Relaxed structures: SnGa4O7

In SnGa4O7, one Sn atom in 4 was replaced by Al, Ge or Bi. All runs used one cell of 48 atoms, in which the atoms and the lattice relaxed.

SnGa4O7 (Pmn21), relaxed in r2SCAN:
{"group": "Pmn2_1", "cell": {"a": 12.949, "b": 5.328, "c": 5.064}, "sites": [["Ga", "4b", 0.1195, 0.1703, 0.0007], ["Ga", "4b", 0.2442, 0.6811, 0.0193], ["O", "2a", 0, 0.329, 0.1069], ["O", "4b", 0.1188, 0.8343, 0.0973], ["O", "4b", 0.1424, 0.178, 0.6516], ["O", "4b", 0.2255, 0.3589, 0.1614], ["Sn", "2a", 0, 0.6688, 0.3477]]}

SnGa4O7 (Pmn21), relaxed in PBEsol:
{"group": "Pmn2_1", "cell": {"a": 12.976, "b": 5.322, "c": 5.067}, "sites": [["Ga", "4b", 0.1194, 0.1705, 0.0003], ["Ga", "4b", 0.2452, 0.6808, 0.0205], ["O", "2a", 0, 0.3275, 0.1105], ["O", "4b", 0.1197, 0.8337, 0.0978], ["O", "4b", 0.1392, 0.1837, 0.6489], ["O", "4b", 0.2268, 0.3561, 0.1598], ["Sn", "2a", 0, 0.6681, 0.35]]}

SnGa4O7 (Pmn21), relaxed in r2SCAN+D3(BJ)-ATM:
{"group": "Pmn2_1", "cell": {"a": 12.899, "b": 5.307, "c": 5.023}, "sites": [["Ga", "4b", 0.119, 0.1708, 0.0005], ["Ga", "4b", 0.2441, 0.6825, 0.0188], ["O", "2a", 0, 0.3317, 0.1092], ["O", "4b", 0.1186, 0.8346, 0.1002], ["O", "4b", 0.141, 0.1768, 0.648], ["O", "4b", 0.2269, 0.3575, 0.1577], ["Sn", "2a", 0, 0.6705, 0.3556]]}

SnGa4O7 (Pmn21), relaxed in HISS:
{"group": "Pmn2_1", "cell": {"a": 12.945, "b": 5.325, "c": 5.101}, "sites": [["Ga", "4b", 0.1201, 0.1694, 0.0014], ["Ga", "4b", 0.2434, 0.6784, 0.0186], ["O", "2a", 0, 0.3255, 0.1003], ["O", "4b", 0.1188, 0.8343, 0.0923], ["O", "4b", 0.1471, 0.1793, 0.6605], ["O", "4b", 0.2219, 0.3629, 0.1684], ["Sn", "2a", 0, 0.6662, 0.3324]]}

SnGa4O7 (Pmn21), relaxed in HSE06:
{"group": "Pmn2_1", "cell": {"a": 13.039, "b": 5.361, "c": 5.133}, "sites": [["Ga", "4b", 0.1202, 0.1699, 0.0012], ["Ga", "4b", 0.244, 0.6783, 0.0202], ["O", "2a", 0, 0.3244, 0.1018], ["O", "4b", 0.1195, 0.8346, 0.0918], ["O", "4b", 0.1453, 0.182, 0.659], ["O", "4b", 0.2223, 0.3622, 0.1685], ["Sn", "2a", 0, 0.6664, 0.3318]]}

Al substituting for Sn in SnGa4O7 (Pmn21), 1 in 4, relaxed in r2SCAN:
48
Lattice="0 5.3668 5.1154 0 -5.3187 5.065 12.9243 0 0" pbc="T T T"
O 1.841 -0.97 1.738
O 11.083 -0.97 1.738
O 4.935 -0.87 2.027
O 7.989 -0.87 2.027
O 6.462 1.771 2.048
Ga 3.317 -1.698 2.417
Ga 9.607 -1.698 2.417
Ga 4.903 0.916 2.533
Ga 8.021 0.916 2.533
Al 0 1.826 4.086
O 2.897 -1.903 4.226
O 10.027 -1.903 4.226
O 4.611 -4.38 4.285
O 8.313 -4.38 4.285
O 4.538 0.889 4.291
O 8.386 0.889 4.291
O 2.914 3.444 4.255
O 10.011 3.444 4.255
O 1.53 -4.444 4.542
O 11.394 -4.444 4.542
O 0 -1.745 4.539
O 1.461 0.956 4.603
O 11.463 0.956 4.603
O 0 3.535 4.597
Ga 3.152 -3.614 4.958
Ga 9.772 -3.614 4.958
Ga 3.151 1.74 4.998
Ga 9.773 1.74 4.998
Ga 1.546 -0.889 5.05
Ga 11.378 -0.889 5.05
Ga 1.567 4.464 5.088
Ga 11.357 4.464 5.088
Sn 6.462 -1.736 5.88
Sn 6.462 3.606 5.886
O 3.552 -3.381 6.765
O 9.372 -3.381 6.765
O 1.885 -0.831 6.806
O 11.039 -0.831 6.806
O 3.565 1.957 6.801
O 9.359 1.957 6.801
O 4.935 -0.859 7.148
O 7.99 -0.859 7.148
O 6.462 1.779 7.094
Ga 3.293 -1.673 7.498
Ga 9.632 -1.673 7.498
Ga 4.915 0.93 7.634
Ga 8.009 0.93 7.634
Sn 0 1.834 8.404

Al substituting for Sn in SnGa4O7 (Pmn21), 1 in 4, relaxed in PBEsol:
48
Lattice="0 5.3735 5.1257 0 -5.3344 5.0847 12.9611 0 0" pbc="T T T"
O 1.806 -1.015 1.752
O 11.155 -1.015 1.752
O 4.936 -0.871 2.021
O 8.025 -0.871 2.021
O 6.481 1.768 2.033
Ga 3.319 -1.704 2.415
Ga 9.642 -1.704 2.415
Ga 4.917 0.92 2.531
Ga 8.045 0.92 2.531
O 2.925 -1.898 4.24
O 10.036 -1.898 4.24
O 4.663 -4.373 4.306
O 8.298 -4.373 4.306
O 4.59 0.902 4.304
O 8.371 0.902 4.304
Al 0 1.829 4.266
O 2.936 3.457 4.262
O 10.025 3.457 4.262
O 0 -1.751 4.541
O 1.547 -4.449 4.565
O 11.414 -4.449 4.565
O 1.483 0.95 4.617
O 11.478 0.95 4.617
O 0 3.56 4.589
Ga 3.182 -3.62 4.962
Ga 9.779 -3.62 4.962
Ga 3.19 1.748 5.002
Ga 9.771 1.748 5.002
Ga 1.556 -0.912 5.072
Ga 11.405 -0.912 5.072
Ga 1.588 4.479 5.1
Ga 11.373 4.479 5.1
Sn 6.481 -1.751 5.887
Sn 6.481 3.603 5.892
O 3.549 -3.402 6.787
O 9.412 -3.402 6.787
O 1.859 -0.857 6.841
O 11.102 -0.857 6.841
O 3.567 1.944 6.822
O 9.394 1.944 6.822
O 6.481 1.771 7.096
O 4.944 -0.867 7.163
O 8.017 -0.867 7.163
Ga 3.298 -1.681 7.51
Ga 9.663 -1.681 7.51
Ga 4.931 0.926 7.652
Ga 8.03 0.926 7.652
Sn 0 1.828 8.424

Al substituting for Sn in SnGa4O7 (Pmn21), 1 in 4, relaxed in HSE06:
48
Lattice="0 5.3928 5.1786 0 -5.3521 5.1355 13.0102 0 0" pbc="T T T"
O 1.887 -1.002 1.722
O 11.123 -1.002 1.722
O 4.957 -0.875 2.077
O 8.053 -0.875 2.077
O 6.505 1.756 2.103
Ga 3.34 -1.722 2.446
Ga 9.67 -1.722 2.446
Ga 4.925 0.918 2.561
Ga 8.085 0.918 2.561
Sn 0 -3.547 3.414
O 2.875 -1.932 4.248
O 10.135 -1.932 4.248
Al 0 1.839 4.243
O 4.608 -4.381 4.304
O 8.402 -4.381 4.304
O 4.523 0.907 4.305
O 8.487 0.907 4.305
O 2.901 3.448 4.274
O 10.109 3.448 4.274
O 1.549 -4.476 4.634
O 11.462 -4.476 4.634
O 0 -1.738 4.629
O 1.47 0.964 4.704
O 11.54 0.964 4.704
O 0 3.559 4.682
Ga 3.171 -3.623 5.018
Ga 9.839 -3.623 5.018
Ga 1.564 -0.895 5.117
Ga 11.446 -0.895 5.117
Ga 3.17 1.765 5.057
Ga 9.84 1.765 5.057
Ga 1.588 4.484 5.146
Ga 11.422 4.484 5.146
Sn 6.505 -1.767 6.035
Sn 6.505 3.608 6.035
O 3.614 -3.388 6.82
O 9.396 -3.388 6.82
O 1.934 -0.862 6.862
O 11.076 -0.862 6.862
O 3.627 1.979 6.853
O 9.383 1.979 6.853
O 6.505 1.763 7.208
O 4.96 -0.867 7.266
O 8.051 -0.867 7.266
Ga 3.319 -1.701 7.592
Ga 9.692 -1.701 7.592
Ga 4.939 0.93 7.727
Ga 8.071 0.93 7.727

Ge substituting for Sn in SnGa4O7 (Pmn21), 1 in 4, relaxed in r2SCAN:
48
Lattice="0 5.3347 5.0794 0 -5.3163 5.0603 12.9001 0 0" pbc="T T T"
O 1.84 -0.946 1.754
O 11.06 -0.946 1.754
O 4.923 -0.879 2.029
O 7.977 -0.879 2.029
O 6.45 1.758 2.038
Ga 3.303 -1.696 2.43
Ga 9.597 -1.696 2.43
Ga 4.892 0.907 2.533
Ga 8.008 0.907 2.533
Ge 0 1.786 3.56
O 2.889 -1.905 4.238
O 10.011 -1.905 4.238
O 2.908 3.421 4.243
O 9.992 3.421 4.243
O 4.609 -4.363 4.285
O 8.291 -4.363 4.285
O 4.532 0.89 4.29
O 8.368 0.89 4.29
O 1.521 -4.455 4.544
O 11.379 -4.455 4.544
O 0 -1.755 4.53
O 1.444 0.938 4.61
O 11.456 0.938 4.61
O 0 3.496 4.583
Ga 3.135 -3.623 4.957
Ga 9.765 -3.623 4.957
Ga 3.113 1.712 4.976
Ga 9.788 1.712 4.976
Ga 1.53 -0.883 5.051
Ga 11.37 -0.883 5.051
Ga 1.54 4.415 5.069
Ga 11.36 4.415 5.069
Sn 6.45 3.579 5.842
Sn 6.45 -1.759 5.852
O 3.536 -3.395 6.765
O 9.365 -3.395 6.765
O 1.87 -0.857 6.809
O 11.031 -0.857 6.809
O 3.54 1.928 6.779
O 9.361 1.928 6.779
O 4.925 -0.876 7.12
O 7.975 -0.876 7.12
O 6.45 1.76 7.051
Ga 3.289 -1.684 7.488
Ga 9.611 -1.684 7.488
Ga 4.904 0.915 7.596
Ga 7.996 0.915 7.596
Sn 0 1.787 8.358

Ge substituting for Sn in SnGa4O7 (Pmn21), 1 in 4, relaxed in PBEsol:
48
Lattice="0 5.3306 5.0827 0 -5.3169 5.0683 12.9309 0 0" pbc="T T T"
O 1.799 -0.987 1.768
O 11.132 -0.987 1.768
O 4.921 -0.881 2.026
O 8.01 -0.881 2.026
O 6.465 1.749 2.025
Ga 3.297 -1.699 2.428
Ga 9.634 -1.699 2.428
Ga 4.904 0.906 2.537
Ga 8.027 0.906 2.537
Ge 0 1.784 3.557
O 4.664 -4.327 4.303
O 8.267 -4.327 4.303
O 2.911 -1.891 4.251
O 10.02 -1.891 4.251
O 4.58 0.907 4.307
O 8.351 0.907 4.307
O 2.933 3.431 4.253
O 9.998 3.431 4.253
O 0 -1.75 4.525
O 1.539 -4.453 4.55
O 11.392 -4.453 4.55
O 1.46 0.936 4.613
O 11.471 0.936 4.613
O 0 3.506 4.56
Ga 3.158 -3.621 4.955
Ga 9.773 -3.621 4.955
Ga 3.133 1.711 4.976
Ga 9.798 1.711 4.976
Ga 1.534 -0.886 5.063
Ga 11.397 -0.886 5.063
Ga 1.545 4.41 5.073
Ga 11.386 4.41 5.073
Sn 6.465 -1.768 5.85
Sn 6.465 3.572 5.837
O 3.529 -3.41 6.779
O 9.402 -3.41 6.779
O 1.842 -0.875 6.833
O 11.089 -0.875 6.833
O 3.534 1.91 6.793
O 9.397 1.91 6.793
O 6.465 1.747 7.034
O 4.93 -0.883 7.13
O 8.001 -0.883 7.13
Ga 3.287 -1.687 7.491
Ga 9.644 -1.687 7.491
Ga 4.918 0.913 7.604
Ga 8.013 0.913 7.604
Sn 0 1.787 8.358

Ge substituting for Sn in SnGa4O7 (Pmn21), 1 in 4, relaxed in HISS:
48
Lattice="0 5.3275 5.1159 0 -5.3089 5.0962 12.8912 0 0" pbc="T T T"
O 1.898 -0.95 1.719
O 10.993 -0.95 1.719
O 4.918 -0.88 2.071
O 7.973 -0.88 2.071
O 6.446 1.737 2.085
Ga 3.307 -1.708 2.452
Ga 9.584 -1.708 2.452
Ga 4.882 0.899 2.549
Ga 8.009 0.899 2.549
Ge 0 1.792 3.646
O 2.841 -1.92 4.234
O 10.05 -1.92 4.234
O 2.864 3.398 4.24
O 10.027 3.398 4.24
O 4.548 -4.344 4.271
O 8.343 -4.344 4.271
O 4.47 0.898 4.276
O 8.421 0.898 4.276
O 1.52 -4.447 4.602
O 11.371 -4.447 4.602
O 0 -1.732 4.594
O 0 3.505 4.647
O 1.443 0.939 4.67
O 11.448 0.939 4.67
Ga 3.123 -3.603 4.997
Ga 9.768 -3.603 4.997
Ga 3.102 1.725 5.017
Ga 9.79 1.725 5.017
Ga 1.536 -0.874 5.084
Ga 11.355 -0.874 5.084
Ga 1.544 4.412 5.099
Ga 11.347 4.412 5.099
Sn 6.446 -1.771 5.969
Sn 6.446 3.559 5.96
O 3.577 -3.372 6.779
O 9.314 -3.372 6.779
O 1.923 -0.874 6.813
O 10.968 -0.874 6.813
O 3.579 1.944 6.793
O 9.312 1.944 6.793
O 6.446 1.74 7.133
O 4.919 -0.874 7.194
O 7.972 -0.874 7.194
Ga 3.296 -1.696 7.546
Ga 9.595 -1.696 7.546
Ga 4.893 0.91 7.648
Ga 7.998 0.91 7.648
Sn 0 1.801 8.494

Ge substituting for Sn in SnGa4O7 (Pmn21), 1 in 4, relaxed in HSE06:
48
Lattice="0 5.3624 5.1453 0 -5.3483 5.1303 12.9864 0 0" pbc="T T T"
O 1.886 -0.976 1.739
O 11.1 -0.976 1.739
O 4.945 -0.884 2.085
O 8.042 -0.884 2.085
O 6.493 1.743 2.088
Ga 3.324 -1.723 2.46
Ga 9.662 -1.723 2.46
Ga 4.916 0.908 2.564
Ga 8.07 0.908 2.564
Ge 0 1.799 3.673
O 4.604 -4.363 4.305
O 8.382 -4.363 4.305
O 2.868 -1.932 4.261
O 10.118 -1.932 4.261
O 4.53 0.918 4.311
O 8.456 0.918 4.311
O 2.891 3.424 4.264
O 10.095 3.424 4.264
O 1.54 -4.484 4.637
O 11.446 -4.484 4.637
O 0 -1.743 4.619
O 1.463 0.941 4.7
O 11.524 0.941 4.7
O 0 3.532 4.665
Ga 3.154 -3.63 5.02
Ga 9.832 -3.63 5.02
Ga 3.133 1.736 5.037
Ga 9.853 1.736 5.037
Ga 1.549 -0.886 5.119
Ga 11.437 -0.886 5.119
Ga 1.558 4.437 5.131
Ga 11.428 4.437 5.131
Sn 6.493 -1.785 6.009
Sn 6.493 3.584 5.998
O 3.598 -3.402 6.822
O 9.388 -3.402 6.822
O 3.601 1.951 6.833
O 9.386 1.951 6.833
O 1.919 -0.888 6.865
O 11.068 -0.888 6.865
O 4.951 -0.883 7.244
O 8.036 -0.883 7.244
O 6.493 1.745 7.169
Ga 3.314 -1.711 7.585
Ga 9.672 -1.711 7.585
Ga 4.928 0.916 7.694
Ga 8.058 0.916 7.694
Sn 0 1.805 8.55

Bi substituting for Sn in SnGa4O7 (Pmn21), 1 in 4, relaxed in r2SCAN:
48
Lattice="0 5.3717 5.1212 0 -5.276 5.0222 12.8908 0 0" pbc="T T T"
O 1.789 -0.955 1.759
O 11.102 -0.955 1.759
O 6.445 1.773 2.038
O 4.91 -0.866 2.058
O 7.981 -0.866 2.058
Ga 3.283 -1.683 2.419
Ga 9.608 -1.683 2.419
Ga 4.909 0.915 2.585
Ga 7.981 0.915 2.585
Bi 0 2.095 3.075
O 2.927 -1.845 4.243
O 9.964 -1.845 4.243
O 4.626 -4.338 4.277
O 8.265 -4.338 4.277
O 2.93 3.479 4.308
O 9.961 3.479 4.308
O 4.616 1.004 4.35
O 8.274 1.004 4.35
O 1.54 -4.361 4.537
O 11.351 -4.361 4.537
O 0 -1.731 4.455
O 0 3.726 4.499
O 1.51 0.929 4.604
O 11.381 0.929 4.604
Ga 3.173 -3.561 4.953
Ga 9.718 -3.561 4.953
Ga 1.523 -0.858 5.029
Ga 11.368 -0.858 5.029
Ga 3.124 1.735 5.003
Ga 9.767 1.735 5.003
Ga 1.576 4.498 5.104
Ga 11.315 4.498 5.104
Sn 6.445 -1.689 5.851
Sn 6.445 3.64 5.885
O 3.552 -3.369 6.766
O 9.338 -3.369 6.766
O 1.671 -1.134 6.823
O 11.22 -1.134 6.823
O 3.506 1.966 6.826
O 9.385 1.966 6.826
O 4.855 -0.81 7.098
O 8.036 -0.81 7.098
O 6.445 1.802 7.075
Ga 3.255 -1.669 7.493
Ga 9.635 -1.669 7.493
Ga 4.895 0.97 7.625
Ga 7.996 0.97 7.625
Sn 0 1.878 8.353

Bi substituting for Sn in SnGa4O7 (Pmn21), 1 in 4, relaxed in PBEsol:
48
Lattice="0 5.4119 5.178 0 -5.193 4.9495 12.9265 0 0" pbc="T T T"
O 1.743 -0.996 1.749
O 11.183 -0.996 1.749
O 6.463 1.794 2.046
O 4.924 -0.835 2.061
O 8.002 -0.835 2.061
Ga 3.289 -1.653 2.383
Ga 9.638 -1.653 2.383
Ga 4.93 0.941 2.621
Ga 7.996 0.941 2.621
Bi 0 2.218 3.053
O 2.969 -1.755 4.229
O 9.958 -1.755 4.229
O 4.675 -4.27 4.263
O 8.252 -4.27 4.263
O 2.945 3.537 4.34
O 9.981 3.537 4.34
O 0 -1.641 4.37
O 4.675 1.069 4.399
O 8.251 1.069 4.399
O 1.557 -4.265 4.456
O 11.369 -4.265 4.456
O 0 3.795 4.508
O 1.532 1.007 4.565
O 11.395 1.007 4.565
Ga 3.199 -3.492 4.91
Ga 9.727 -3.492 4.91
Ga 1.525 -0.792 4.975
Ga 11.402 -0.792 4.975
Ga 3.155 1.784 5.025
Ga 9.772 1.784 5.025
Ga 1.582 4.548 5.141
Ga 11.344 4.548 5.141
Sn 6.463 -1.566 5.805
Sn 6.463 3.735 5.914
O 3.531 -3.303 6.742
O 9.396 -3.303 6.742
O 1.6 -1.157 6.785
O 11.327 -1.157 6.785
O 3.496 2.02 6.863
O 9.431 2.02 6.863
O 4.849 -0.719 7.077
O 8.078 -0.719 7.077
O 6.463 1.873 7.087
Ga 3.246 -1.582 7.44
Ga 9.68 -1.582 7.44
Ga 4.911 1.051 7.656
Ga 8.016 1.051 7.656
Sn 0 2.028 8.31

Bi substituting for Sn in SnGa4O7 (Pmn21), 1 in 4, relaxed in r2SCAN+D3(BJ)-ATM:
48
Lattice="0 5.3471 5.0806 0 -5.2544 4.9851 12.8464 0 0" pbc="T T T"
O 1.768 -0.946 1.766
O 11.078 -0.946 1.766
O 4.898 -0.862 2.029
O 7.949 -0.862 2.029
O 6.423 1.779 2.008
Ga 3.274 -1.669 2.404
Ga 9.573 -1.669 2.404
Ga 4.9 0.914 2.565
Ga 7.947 0.914 2.565
Bi 0 2.088 3.009
O 2.936 -1.83 4.23
O 9.911 -1.83 4.23
O 4.628 -4.324 4.261
O 8.218 -4.324 4.261
O 4.62 0.996 4.334
O 8.226 0.996 4.334
O 2.937 3.471 4.29
O 9.91 3.471 4.29
O 0 -1.739 4.412
O 1.532 -4.345 4.491
O 11.314 -4.345 4.491
O 0 3.695 4.459
O 1.504 0.925 4.559
O 11.343 0.925 4.559
Ga 3.163 -3.555 4.918
Ga 9.683 -3.555 4.918
Ga 1.512 -0.856 4.988
Ga 11.334 -0.856 4.988
Ga 3.115 1.719 4.966
Ga 9.731 1.719 4.966
Ga 1.565 4.475 5.069
Ga 11.282 4.475 5.069
Sn 6.423 -1.675 5.767
Sn 6.423 3.629 5.799
O 3.521 -3.367 6.733
O 9.325 -3.367 6.733
O 1.648 -1.128 6.785
O 11.198 -1.128 6.785
O 3.476 1.947 6.792
O 9.37 1.947 6.792
O 4.84 -0.809 7.029
O 8.007 -0.809 7.029
O 6.423 1.804 7.007
Ga 3.243 -1.657 7.438
Ga 9.604 -1.657 7.438
Ga 4.884 0.966 7.567
Ga 7.963 0.966 7.567
Sn 0 1.858 8.251

Bi substituting for Sn in SnGa4O7 (Pmn21), 1 in 4, relaxed in HSE06:
48
Lattice="0 5.4026 5.18 0 -5.3172 5.0914 12.9709 0 0" pbc="T T T"
O 1.838 -0.981 1.748
O 11.133 -0.981 1.748
O 4.931 -0.871 2.106
O 8.04 -0.871 2.106
O 6.485 1.76 2.089
Ga 3.306 -1.71 2.447
Ga 9.665 -1.71 2.447
Ga 4.929 0.918 2.609
Ga 8.042 0.918 2.609
Bi 0 2.105 3.208
O 4.618 -4.35 4.296
O 8.353 -4.35 4.296
O 2.906 -1.88 4.264
O 10.065 -1.88 4.264
O 2.912 3.482 4.328
O 10.059 3.482 4.328
O 4.602 1.02 4.362
O 8.369 1.02 4.362
O 0 -1.724 4.535
O 1.56 -4.4 4.626
O 11.411 -4.4 4.626
O 0 3.77 4.573
O 1.525 0.924 4.687
O 11.446 0.924 4.687
Ga 3.19 -3.574 5.013
Ga 9.78 -3.574 5.013
Ga 1.54 -0.871 5.098
Ga 11.431 -0.871 5.098
Ga 3.137 1.754 5.058
Ga 9.833 1.754 5.058
Ga 1.596 4.527 5.163
Ga 11.375 4.527 5.163
Sn 6.485 -1.725 6.006
Sn 6.485 3.641 6.031
O 3.614 -3.379 6.819
O 9.357 -3.379 6.819
O 1.723 -1.155 6.879
O 11.248 -1.155 6.879
O 3.567 1.99 6.874
O 9.404 1.99 6.874
O 4.876 -0.821 7.213
O 8.095 -0.821 7.213
O 6.485 1.783 7.185
Ga 3.277 -1.701 7.588
Ga 9.693 -1.701 7.588
Ga 4.915 0.967 7.714
Ga 8.055 0.967 7.714
Sn 0 1.886 8.538
